Relaxed structures: TlInI2

In TlInI2, every In atom was replaced by Li, Na or Ag. Each began in the structure of TlInI2, and the atoms and the lattice relaxed within its symmetry.

TlNaI2 (P4/mmm), unstable to distortion according to a learned potential, relaxed in PBEsol (GPAW):
{"group": "P4/mmm", "cell": {"a": 4.053, "c": 8.171}, "sites": [["I", "2h", 0.5, 0.5, 0.2401], ["Na", "1a", 0, 0, 0], ["Tl", "1b", 0, 0, 0.5]]}

TlAgI2 (P4/mmm), unstable to distortion according to a learned potential, relaxed in PBEsol (GPAW):
{"group": "P4/mmm", "cell": {"a": 3.874, "c": 8.053}, "sites": [["Ag", "1a", 0, 0, 0], ["I", "2h", 0.5, 0.5, 0.2269], ["Tl", "1b", 0, 0, 0.5]]}

TlNaI2 (P4/mmm), held on the lattice of TlInI2, relaxed in PBEsol (GPAW):
{"group": "P4/mmm", "cell": {"a": 4.11, "c": 8.232}, "sites": [["I", "2h", 0.5, 0.5, 0.2413], ["Na", "1a", 0, 0, 0], ["Tl", "1b", 0, 0, 0.5]]}
